Relaxed structures: Ga4AlP3As2

In Ga4AlP3As2, every P atom was replaced by N or Sb. Each began in the structure of Ga4AlP3As2, and the atoms and the lattice relaxed within its symmetry.

Ga4AlP3As2 (Imm2), relaxed in AM05 (VASP):
{"group": "Imm2", "cell": {"a": 3.92, "b": 19.585, "c": 5.533}, "sites": [["Al", "2a", 0, 0, 0.0068], ["As", "4d", 0, 0.3014, 0.7494], ["Ga", "4d", 0, 0.1966, 0.9898], ["Ga", "4d", 0, 0.403, 0.0068], ["P", "2b", 0, 0.5, 0.7518], ["P", "4d", 0, 0.0972, 0.7497]]}

Ga4AlP3As2 (Imm2), relaxed in LDA (SIESTA):
{"group": "Imm2", "cell": {"a": 3.9, "b": 19.479, "c": 5.503}, "sites": [["Al", "2a", 0, 0, 0.0073], ["As", "4d", 0, 0.3014, 0.7494], ["Ga", "4d", 0, 0.1966, 0.9896], ["Ga", "4d", 0, 0.4031, 0.0069], ["P", "2b", 0, 0.5, 0.7508], ["P", "4d", 0, 0.097, 0.7501]]}

Ga4AlN3As2 (Imm2), relaxed in PBEsol (our DFT code):
{"group": "Imm2", "cell": {"a": 3.409, "b": 18.213, "c": 4.74}, "sites": [["Al", "2a", 0, 0, 0.0258], ["As", "4d", 0, 0.3048, 0.7708], ["Ga", "4d", 0, 0.1762, 0.932], ["Ga", "4d", 0, 0.4194, 0.0287], ["N", "2b", 0, 0.5, 0.7451], ["N", "4d", 0, 0.0794, 0.7581]]}

Ga4AlN3As2 (Imm2), relaxed in LDA (SIESTA):
{"group": "Imm2", "cell": {"a": 3.395, "b": 18.124, "c": 4.721}, "sites": [["Al", "2a", 0, 0, 0.0266], ["As", "4d", 0, 0.3053, 0.7709], ["Ga", "4d", 0, 0.1764, 0.9318], ["Ga", "4d", 0, 0.4197, 0.0292], ["N", "2b", 0, 0.5, 0.7437], ["N", "4d", 0, 0.0791, 0.758]]}

Ga4AlSb3As2 (Imm2), relaxed in r2SCAN (our DFT code):
{"group": "Imm2", "cell": {"a": 4.22, "b": 21.12, "c": 5.931}, "sites": [["Al", "2a", 0, 0, 0.9874], ["As", "4d", 0, 0.2967, 0.7513], ["Ga", "4d", 0, 0.2067, 0.0186], ["Ga", "4d", 0, 0.3929, 0.9863], ["Sb", "2b", 0, 0.5, 0.7514], ["Sb", "4d", 0, 0.1063, 0.7494]]}

Ga4AlSb3As2 (Imm2), relaxed in PBEsol (our DFT code):
{"group": "Imm2", "cell": {"a": 4.209, "b": 21.067, "c": 5.913}, "sites": [["Al", "2a", 0, 0, 0.9866], ["As", "4d", 0, 0.2967, 0.7509], ["Ga", "4d", 0, 0.2068, 0.0192], ["Ga", "4d", 0, 0.3929, 0.9861], ["Sb", "2b", 0, 0.5, 0.752], ["Sb", "4d", 0, 0.1066, 0.7494]]}

Ga4AlSb3As2 (Imm2), relaxed in AM05 (VASP):
{"group": "Imm2", "cell": {"a": 4.221, "b": 21.117, "c": 5.93}, "sites": [["Al", "2a", 0, 0, 0.0129], ["As", "4d", 0, 0.2967, 0.2489], ["Ga", "4d", 0, 0.2067, 0.9812], ["Ga", "4d", 0, 0.3929, 0.0136], ["Sb", "2b", 0, 0.5, 0.2478], ["Sb", "4d", 0, 0.1065, 0.2509]]}

Ga4AlSb3As2 (Imm2), relaxed in LDA (SIESTA):
{"group": "Imm2", "cell": {"a": 4.189, "b": 20.96, "c": 5.884}, "sites": [["Al", "2a", 0, 0, 0.9871], ["As", "4d", 0, 0.2968, 0.7508], ["Ga", "4d", 0, 0.2067, 0.0187], ["Ga", "4d", 0, 0.3932, 0.9865], ["Sb", "2b", 0, 0.5, 0.7515], ["Sb", "4d", 0, 0.1064, 0.7497]]}
